Relaxed structures: FeCoPtNi

In FeCoPtNi, every Pt atom was replaced by Mn or Pd. Each began in the structure of FeCoPtNi, and the atoms and the lattice relaxed within its symmetry.

FeCoMnNi (P2/m), spin-polarized, not the ground state, relaxed in PBEsol (Quantum ESPRESSO):
{"group": "P2/m", "cell": {"a": 4.247, "b": 2.438, "c": 4.249, "beta": 109.71}, "sites": [["Co", "1e", 0.5, 0.5, 0], ["Fe", "1g", 0.5, 0, 0.5], ["Mn", "1a", 0, 0, 0], ["Ni", "1f", 0, 0.5, 0.5]]}

FeCoMnNi (P2/m), held on the lattice of FeCoPtNi, spin-polarized, relaxed in PBEsol (Quantum ESPRESSO):
{"group": "P2/m", "cell": {"a": 4.347, "b": 2.63, "c": 4.405, "beta": 107.84}, "sites": [["Co", "1f", 0, 0.5, 0.5], ["Fe", "1g", 0.5, 0, 0.5], ["Mn", "1a", 0, 0, 0], ["Ni", "1e", 0.5, 0.5, 0]]}
